Relaxed structures: Ti2Si3C5

Hydrostatic pressure was applied to Ti2Si3C5. The atoms and the lattice relaxed at each pressure.

Ti2Si3C5 (P3m1), at 2 GPa, relaxed in r2SCAN (VASP):
{"group": "P3m1", "cell": {"a": 3.161, "c": 13.086}, "sites": [["C", "1a", 0, 0, 0.5515], ["C", "1a", 0, 0, 0.9546], ["C", "1b", "1/3", "2/3", 0.143], ["C", "1b", "1/3", "2/3", 0.7389], ["C", "1c", "2/3", "1/3", 0.3624], ["Si", "1a", 0, 0, 0.4052], ["Si", "1b", "1/3", "2/3", 0.5971], ["Si", "1b", "1/3", "2/3", 0.9982], ["Ti", "1a", 0, 0, 0.7961], ["Ti", "1c", "2/3", "1/3", 0.2031]]}

Ti2Si3C5 (P3m1), at 2 GPa, relaxed in PBE (GPAW):
{"group": "P3m1", "cell": {"a": 3.176, "c": 13.156}, "sites": [["C", "1a", 0, 0, 0.5515], ["C", "1a", 0, 0, 0.9543], ["C", "1b", "1/3", "2/3", 0.1432], ["C", "1b", "1/3", "2/3", 0.7393], ["C", "1c", "2/3", "1/3", 0.3621], ["Si", "1a", 0, 0, 0.4049], ["Si", "1b", "1/3", "2/3", 0.5972], ["Si", "1b", "1/3", "2/3", 0.9981], ["Ti", "1a", 0, 0, 0.7963], ["Ti", "1c", "2/3", "1/3", 0.2031]]}

Ti2Si3C5 (P3m1), at 4 GPa, relaxed in r2SCAN (VASP):
{"group": "P3m1", "cell": {"a": 3.151, "c": 13.044}, "sites": [["C", "1a", 0, 0, 0.5514], ["C", "1a", 0, 0, 0.9546], ["C", "1b", "1/3", "2/3", 0.1429], ["C", "1b", "1/3", "2/3", 0.7389], ["C", "1c", "2/3", "1/3", 0.3624], ["Si", "1a", 0, 0, 0.4052], ["Si", "1b", "1/3", "2/3", 0.5971], ["Si", "1b", "1/3", "2/3", 0.9981], ["Ti", "1a", 0, 0, 0.7962], ["Ti", "1c", "2/3", "1/3", 0.2032]]}

Ti2Si3C5 (P3m1), at 4 GPa, relaxed in PBE (GPAW):
{"group": "P3m1", "cell": {"a": 3.166, "c": 13.11}, "sites": [["C", "1a", 0, 0, 0.5515], ["C", "1a", 0, 0, 0.9544], ["C", "1b", "1/3", "2/3", 0.1432], ["C", "1b", "1/3", "2/3", 0.7393], ["C", "1c", "2/3", "1/3", 0.3621], ["Si", "1a", 0, 0, 0.4049], ["Si", "1b", "1/3", "2/3", 0.5971], ["Si", "1b", "1/3", "2/3", 0.998], ["Ti", "1a", 0, 0, 0.7964], ["Ti", "1c", "2/3", "1/3", 0.2032]]}

Ti2Si3C5 (P3m1), at 8 GPa, relaxed in r2SCAN (VASP):
{"group": "P3m1", "cell": {"a": 3.132, "c": 12.964}, "sites": [["C", "1a", 0, 0, 0.5514], ["C", "1a", 0, 0, 0.9546], ["C", "1b", "1/3", "2/3", 0.1429], ["C", "1b", "1/3", "2/3", 0.7388], ["C", "1c", "2/3", "1/3", 0.3625], ["Si", "1a", 0, 0, 0.4051], ["Si", "1b", "1/3", "2/3", 0.597], ["Si", "1b", "1/3", "2/3", 0.998], ["Ti", "1a", 0, 0, 0.7963], ["Ti", "1c", "2/3", "1/3", 0.2034]]}

Ti2Si3C5 (P3m1), at 8 GPa, relaxed in PBE (GPAW):
{"group": "P3m1", "cell": {"a": 3.146, "c": 13.025}, "sites": [["C", "1a", 0, 0, 0.5515], ["C", "1a", 0, 0, 0.9544], ["C", "1b", "1/3", "2/3", 0.1431], ["C", "1b", "1/3", "2/3", 0.7393], ["C", "1c", "2/3", "1/3", 0.3622], ["Si", "1a", 0, 0, 0.4048], ["Si", "1b", "1/3", "2/3", 0.597], ["Si", "1b", "1/3", "2/3", 0.9979], ["Ti", "1a", 0, 0, 0.7966], ["Ti", "1c", "2/3", "1/3", 0.2034]]}
